Relaxed structures: ZrAuIn

In ZrAuIn, every Au atom was replaced by Cu, Pd or Ag. Each began in the structure of ZrAuIn, and the atoms and the lattice relaxed within its symmetry.

ZrAuIn (P63mc), relaxed in vdW-DF3-opt2 (Quantum ESPRESSO):
{"group": "P6_3mc", "cell": {"a": 4.6, "c": 6.793}, "sites": [["Au", "2b", "1/3", "2/3", 0.1747], ["In", "2b", "1/3", "2/3", 0.761], ["Zr", "2a", 0, 0, 0.4987]]}

ZrAuIn (P63mc), relaxed in HSE12s (our DFT code):
{"group": "P6_3mc", "cell": {"a": 4.592, "c": 6.875}, "sites": [["Au", "2b", "1/3", "2/3", 0.1715], ["In", "2b", "1/3", "2/3", 0.7631], ["Zr", "2a", 0, 0, 0.4998]]}

ZrCuIn (P63mc), relaxed in PBEsol (our DFT code):
{"group": "P6_3mc", "cell": {"a": 4.384, "c": 6.656}, "sites": [["Cu", "2b", "1/3", "2/3", 0.1765], ["In", "2b", "1/3", "2/3", 0.761], ["Zr", "2a", 0, 0, 0.4969]]}

ZrCuIn (P63mc), relaxed in vdW-DF3-opt2 (Quantum ESPRESSO):
{"group": "P6_3mc", "cell": {"a": 4.402, "c": 6.692}, "sites": [["Cu", "2b", "1/3", "2/3", 0.1757], ["In", "2b", "1/3", "2/3", 0.7613], ["Zr", "2a", 0, 0, 0.4975]]}

ZrCuIn (P63mc), relaxed in r2SCAN+SOC (our DFT code):
{"group": "P6_3mc", "cell": {"a": 4.41, "c": 6.767}, "sites": [["Cu", "2b", "1/3", "2/3", 0.1722], ["In", "2b", "1/3", "2/3", 0.7631], ["Zr", "2a", 0, 0, 0.4991]]}

ZrCuIn (P63mc), relaxed in HSE06 (our DFT code):
{"group": "P6_3mc", "cell": {"a": 4.433, "c": 6.72}, "sites": [["Cu", "2b", "1/3", "2/3", 0.1773], ["In", "2b", "1/3", "2/3", 0.7613], ["Zr", "2a", 0, 0, 0.4959]]}

ZrCuIn (P63mc), relaxed in HSE12s (our DFT code):
{"group": "P6_3mc", "cell": {"a": 4.446, "c": 6.71}, "sites": [["Cu", "2b", "1/3", "2/3", 0.1799], ["In", "2b", "1/3", "2/3", 0.7598], ["Zr", "2a", 0, 0, 0.4947]]}

ZrPdIn (P63/mmc), relaxed in PBEsol (our DFT code):
{"group": "P6_3/mmc", "cell": {"a": 4.715, "c": 5.753}, "sites": [["In", "2c", "1/3", "2/3", 0.25], ["Pd", "2d", "1/3", "2/3", 0.75], ["Zr", "2a", 0, 0, 0]]}

ZrPdIn (P63/mmc), relaxed in vdW-DF3-opt2 (Quantum ESPRESSO):
{"group": "P6_3/mmc", "cell": {"a": 4.742, "c": 5.785}, "sites": [["In", "2c", "1/3", "2/3", 0.25], ["Pd", "2d", "1/3", "2/3", 0.75], ["Zr", "2a", 0, 0, 0]]}

ZrPdIn (P63/mmc), relaxed in r2SCAN+SOC (our DFT code):
{"group": "P6_3/mmc", "cell": {"a": 4.751, "c": 5.82}, "sites": [["In", "2c", "1/3", "2/3", 0.25], ["Pd", "2d", "1/3", "2/3", 0.75], ["Zr", "2a", 0, 0, 0]]}

ZrPdIn (P63/mmc), relaxed in HSE06 (our DFT code):
{"group": "P6_3/mmc", "cell": {"a": 4.757, "c": 5.784}, "sites": [["In", "2c", "1/3", "2/3", 0.25], ["Pd", "2d", "1/3", "2/3", 0.75], ["Zr", "2a", 0, 0, 0]]}

ZrPdIn (P63/mmc), relaxed in HSE12s (our DFT code):
{"group": "P6_3/mmc", "cell": {"a": 4.756, "c": 5.79}, "sites": [["In", "2c", "1/3", "2/3", 0.25], ["Pd", "2d", "1/3", "2/3", 0.75], ["Zr", "2a", 0, 0, 0]]}

ZrAgIn (P63/mmc), relaxed in vdW-DF3-opt2 (Quantum ESPRESSO):
{"group": "P6_3/mmc", "cell": {"a": 4.756, "c": 6.174}, "sites": [["Ag", "2d", "1/3", "2/3", 0.75], ["In", "2c", "1/3", "2/3", 0.25], ["Zr", "2a", 0, 0, 0]]}

ZrAgIn (P63/mmc), relaxed in r2SCAN+SOC (our DFT code):
{"group": "P6_3/mmc", "cell": {"a": 4.754, "c": 6.255}, "sites": [["Ag", "2d", "1/3", "2/3", 0.75], ["In", "2c", "1/3", "2/3", 0.25], ["Zr", "2a", 0, 0, 0]]}

ZrAgIn (P63/mmc), relaxed in HSE12s (our DFT code):
{"group": "P6_3/mmc", "cell": {"a": 4.776, "c": 6.261}, "sites": [["Ag", "2d", "1/3", "2/3", 0.75], ["In", "2c", "1/3", "2/3", 0.25], ["Zr", "2a", 0, 0, 0]]}

ZrCuIn (P63mc), held on the lattice of ZrAuIn, relaxed in r2SCAN (our DFT code):
{"group": "P6_3mc", "cell": {"a": 4.592, "c": 6.924}, "sites": [["Cu", "2b", "1/3", "2/3", 0.1662], ["In", "2b", "1/3", "2/3", 0.7641], ["Zr", "2a", 0, 0, 0.0041]]}

ZrCuIn (P63mc), held on the lattice of ZrAuIn, relaxed in PBEsol (our DFT code):
{"group": "P6_3mc", "cell": {"a": 4.571, "c": 6.764}, "sites": [["Cu", "2b", "1/3", "2/3", 0.1727], ["In", "2b", "1/3", "2/3", 0.7612], ["Zr", "2a", 0, 0, 0.0006]]}

ZrCuIn (P63mc), held on the lattice of ZrAuIn, relaxed in vdW-DF3-opt2 (Quantum ESPRESSO):
{"group": "P6_3mc", "cell": {"a": 4.6, "c": 6.793}, "sites": [["Cu", "2b", "1/3", "2/3", 0.1716], ["In", "2b", "1/3", "2/3", 0.7612], ["Zr", "2a", 0, 0, 0.0016]]}

ZrCuIn (P63mc), held on the lattice of ZrAuIn, relaxed in r2SCAN+SOC (our DFT code):
{"group": "P6_3mc", "cell": {"a": 4.58, "c": 6.935}, "sites": [["Cu", "2b", "1/3", "2/3", 0.166], ["In", "2b", "1/3", "2/3", 0.7643], ["Zr", "2a", 0, 0, 0.0041]]}

ZrCuIn (P63mc), held on the lattice of ZrAuIn, relaxed in HSE06 (our DFT code):
{"group": "P6_3mc", "cell": {"a": 4.588, "c": 6.888}, "sites": [["Cu", "2b", "1/3", "2/3", 0.1728], ["In", "2b", "1/3", "2/3", 0.7624], ["Zr", "2a", 0, 0, 0.4992]]}

ZrCuIn (P63mc), held on the lattice of ZrAuIn, relaxed in HSE12s (our DFT code):
{"group": "P6_3mc", "cell": {"a": 4.592, "c": 6.875}, "sites": [["Cu", "2b", "1/3", "2/3", 0.1757], ["In", "2b", "1/3", "2/3", 0.761], ["Zr", "2a", 0, 0, 0.4977]]}
